Relaxed structures: BeHgS2

In BeHgS2, a fraction x of the S atoms was replaced by Se. Every composition used one cell of 8 atoms with 4 of these sites, and the atoms and the lattice relaxed.

BeHgS2 (Pmc21), relaxed in optPBE-vdW (VASP):
{"group": "Pmc2_1", "cell": {"a": 3.71, "b": 6.807, "c": 6.347}, "sites": [["Be", "2b", 0.5, 0.3482, 0.5055], ["Hg", "2a", 0, 0.1717, 0.9949], ["S", "2a", 0, 0.1983, 0.5895], ["S", "2b", 0.5, 0.3839, 0.1714]]}

BeHgS2 (Pmc21), relaxed in LDA (Quantum ESPRESSO):
{"group": "Pmc2_1", "cell": {"a": 3.619, "b": 6.586, "c": 6.177}, "sites": [["Be", "2b", 0.5, 0.3451, 0.5058], ["Hg", "2a", 0, 0.1737, 0.994], ["S", "2a", 0, 0.1951, 0.5916], ["S", "2b", 0.5, 0.3815, 0.1699]]}

BeHgS2 (Pmc21), relaxed in r2SCAN+D4 (our DFT code):
{"group": "Pmc2_1", "cell": {"a": 3.665, "b": 6.689, "c": 6.257}, "sites": [["Be", "2b", 0.5, 0.346, 0.5058], ["Hg", "2a", 0, 0.174, 0.9942], ["S", "2a", 0, 0.1947, 0.5913], ["S", "2b", 0.5, 0.382, 0.17]]}

Be2Hg2SeS3 (Pm), relaxed in PBEsol (our DFT code):
{"group": "Pm", "cell": {"a": 6.279, "b": 3.734, "c": 6.723, "beta": 90.4}, "sites": [["Be", "1b", 0.4997, 0.5, 0.6433], ["Be", "1b", 0.9959, 0.5, 0.3454], ["Hg", "1a", 0.509, 0, 0.1846], ["Hg", "1a", 0.9921, 0, 0.8285], ["S", "1a", 0.9095, 0, 0.1983], ["S", "1b", 0.3318, 0.5, 0.3773], ["S", "1b", 0.8331, 0.5, 0.6162], ["Se", "1a", 0.4065, 0, 0.8065]]}

Be2Hg2SeS3 (Pm), relaxed in optPBE-vdW (VASP):
{"group": "Pm", "cell": {"a": 6.399, "b": 3.791, "c": 6.893, "beta": 90.4}, "sites": [["Be", "1b", 0.5004, 0.5, 0.6397], ["Be", "1b", 0.9962, 0.5, 0.3488], ["Hg", "1a", 0.5079, 0, 0.1808], ["Hg", "1a", 0.9924, 0, 0.8314], ["S", "1a", 0.9117, 0, 0.2022], ["S", "1b", 0.3298, 0.5, 0.3804], ["S", "1b", 0.8309, 0.5, 0.6133], ["Se", "1a", 0.4083, 0, 0.8033]]}

Be2Hg2Se3S (Pm), relaxed in r2SCAN (our DFT code):
{"group": "Pm", "cell": {"a": 6.486, "b": 3.866, "c": 6.948, "beta": 90.69}, "sites": [["Be", "1b", 0.0092, 0.5, 0.348], ["Be", "1b", 0.4864, 0.5, 0.6442], ["Hg", "1a", 0.0004, 0, 0.8288], ["Hg", "1a", 0.5004, 0, 0.1816], ["S", "1b", 0.3347, 0.5, 0.3763], ["Se", "1a", 0.4054, 0, 0.8051], ["Se", "1a", 0.9082, 0, 0.1968], ["Se", "1b", 0.8328, 0.5, 0.6192]]}

Be2Hg2Se3S (Pm), relaxed in PBEsol (our DFT code):
{"group": "Pm", "cell": {"a": 6.436, "b": 3.84, "c": 6.883, "beta": 90.67}, "sites": [["Be", "1b", 0.009, 0.5, 0.3467], ["Be", "1b", 0.4862, 0.5, 0.6451], ["Hg", "1a", 0.0009, 0, 0.8281], ["Hg", "1a", 0.4999, 0, 0.183], ["S", "1b", 0.3351, 0.5, 0.3756], ["Se", "1a", 0.4059, 0, 0.8055], ["Se", "1a", 0.9078, 0, 0.1968], ["Se", "1b", 0.8328, 0.5, 0.6191]]}

Be2Hg2Se3S (Pm), relaxed in optPBE-vdW (VASP):
{"group": "Pm", "cell": {"a": 6.571, "b": 3.904, "c": 7.058, "beta": 90.72}, "sites": [["Be", "1b", 0.0105, 0.5, 0.3505], ["Be", "1b", 0.4856, 0.5, 0.6418], ["Hg", "1a", 0.5011, 0, 0.179], ["Hg", "1a", 0.9997, 0, 0.8307], ["S", "1b", 0.3327, 0.5, 0.3788], ["Se", "1a", 0.4066, 0, 0.8019], ["Se", "1a", 0.9106, 0, 0.2001], ["Se", "1b", 0.8308, 0.5, 0.6172]]}
